Relaxed structures: Ca2Pt2Al

A uniaxial stress strained Ca2Pt2Al along [001]. Positive strain is tensile. Indices refer to the conventional cell of the ordered crystal (Immm). The atoms and the rest of the lattice relaxed, so that the only stress is the imposed one.

Ca2Pt2Al (Immm), relaxed in PBEsol (GPAW):
{"group": "Immm", "cell": {"a": 4.133, "b": 5.65, "c": 8.939}, "sites": [["Al", "2b", 0, 0.5, 0.5], ["Ca", "4i", 0, 0, 0.3026], ["Pt", "4g", 0, 0.2553, 0]]}

Ca2Pt2Al (Immm), relaxed in BLYP (SIESTA):
{"group": "Immm", "cell": {"a": 4.215, "b": 5.854, "c": 9.093}, "sites": [["Al", "2b", 0, 0.5, 0.5], ["Ca", "4i", 0, 0, 0.3044], ["Pt", "4g", 0, 0.2536, 0]]}

Ca2Pt2Al (Immm), -1.5% uniaxial strain along [001], relaxed in r2SCAN (VASP):
{"group": "Immm", "cell": {"a": 4.148, "b": 5.714, "c": 8.901}, "sites": [["Al", "2b", 0, 0.5, 0.5], ["Ca", "4i", 0, 0, 0.3038], ["Pt", "4g", 0, 0.2525, 0]]}

Ca2Pt2Al (Immm), -1.5% uniaxial strain along [001], relaxed in PBEsol (GPAW):
{"group": "Immm", "cell": {"a": 4.153, "b": 5.659, "c": 8.805}, "sites": [["Al", "2b", 0, 0.5, 0.5], ["Ca", "4i", 0, 0, 0.3025], ["Pt", "4g", 0, 0.2551, 0]]}

Ca2Pt2Al (Immm), -1.5% uniaxial strain along [001], relaxed in BLYP (SIESTA):
{"group": "Immm", "cell": {"a": 4.236, "b": 5.863, "c": 8.957}, "sites": [["Al", "2b", 0, 0.5, 0.5], ["Ca", "4i", 0, 0, 0.304], ["Pt", "4g", 0, 0.2533, 0]]}

Ca2Pt2Al (Immm), -0.75% uniaxial strain along [001], relaxed in r2SCAN (VASP):
{"group": "Immm", "cell": {"a": 4.138, "b": 5.71, "c": 8.969}, "sites": [["Al", "2b", 0, 0.5, 0.5], ["Ca", "4i", 0, 0, 0.304], ["Pt", "4g", 0, 0.2526, 0]]}

Ca2Pt2Al (Immm), -0.75% uniaxial strain along [001], relaxed in PBEsol (GPAW):
{"group": "Immm", "cell": {"a": 4.143, "b": 5.654, "c": 8.872}, "sites": [["Al", "2b", 0, 0.5, 0.5], ["Ca", "4i", 0, 0, 0.3025], ["Pt", "4g", 0, 0.2552, 0]]}

Ca2Pt2Al (Immm), -0.75% uniaxial strain along [001], relaxed in BLYP (SIESTA):
{"group": "Immm", "cell": {"a": 4.226, "b": 5.859, "c": 9.026}, "sites": [["Al", "2b", 0, 0.5, 0.5], ["Ca", "4i", 0, 0, 0.3042], ["Pt", "4g", 0, 0.2534, 0]]}

Ca2Pt2Al (Immm), +0.75% uniaxial strain along [001], relaxed in r2SCAN (VASP):
{"group": "Immm", "cell": {"a": 4.118, "b": 5.703, "c": 9.104}, "sites": [["Al", "2b", 0, 0.5, 0.5], ["Ca", "4i", 0, 0, 0.3045], ["Pt", "4g", 0, 0.2528, 0]]}

Ca2Pt2Al (Immm), +0.75% uniaxial strain along [001], relaxed in PBEsol (GPAW):
{"group": "Immm", "cell": {"a": 4.123, "b": 5.646, "c": 9.006}, "sites": [["Al", "2b", 0, 0.5, 0.5], ["Ca", "4i", 0, 0, 0.3028], ["Pt", "4g", 0, 0.2555, 0]]}

Ca2Pt2Al (Immm), +0.75% uniaxial strain along [001], relaxed in BLYP (SIESTA):
{"group": "Immm", "cell": {"a": 4.205, "b": 5.85, "c": 9.162}, "sites": [["Al", "2b", 0, 0.5, 0.5], ["Ca", "4i", 0, 0, 0.3046], ["Pt", "4g", 0, 0.2537, 0]]}

Ca2Pt2Al (Immm), +1.5% uniaxial strain along [001], relaxed in r2SCAN (VASP):
{"group": "Immm", "cell": {"a": 4.109, "b": 5.699, "c": 9.172}, "sites": [["Al", "2b", 0, 0.5, 0.5], ["Ca", "4i", 0, 0, 0.3048], ["Pt", "4g", 0, 0.2529, 0]]}

Ca2Pt2Al (Immm), +1.5% uniaxial strain along [001], relaxed in PBEsol (GPAW):
{"group": "Immm", "cell": {"a": 4.113, "b": 5.642, "c": 9.073}, "sites": [["Al", "2b", 0, 0.5, 0.5], ["Ca", "4i", 0, 0, 0.3029], ["Pt", "4g", 0, 0.2557, 0]]}

Ca2Pt2Al (Immm), +1.5% uniaxial strain along [001], relaxed in BLYP (SIESTA):
{"group": "Immm", "cell": {"a": 4.194, "b": 5.846, "c": 9.23}, "sites": [["Al", "2b", 0, 0.5, 0.5], ["Ca", "4i", 0, 0, 0.305], ["Pt", "4g", 0, 0.2539, 0]]}

Ca2Pt2Al (Immm), +1.5% uniaxial strain along [001], other dimensions held, relaxed in r2SCAN (VASP):
{"group": "Immm", "cell": {"a": 4.128, "b": 5.706, "c": 9.172}, "sites": [["Al", "2b", 0, 0.5, 0.5], ["Ca", "4i", 0, 0, 0.305], ["Pt", "4g", 0, 0.2525, 0]]}

Ca2Pt2Al (Immm), +1.5% uniaxial strain along [001], other dimensions held, relaxed in PBEsol (GPAW):
{"group": "Immm", "cell": {"a": 4.133, "b": 5.65, "c": 9.073}, "sites": [["Al", "2b", 0, 0.5, 0.5], ["Ca", "4i", 0, 0, 0.3032], ["Pt", "4g", 0, 0.2553, 0]]}

Ca2Pt2Al (Immm), +1.5% uniaxial strain along [001], other dimensions held, relaxed in BLYP (SIESTA):
{"group": "Immm", "cell": {"a": 4.215, "b": 5.854, "c": 9.23}, "sites": [["Al", "2b", 0, 0.5, 0.5], ["Ca", "4i", 0, 0, 0.3052], ["Pt", "4g", 0, 0.2535, 0]]}
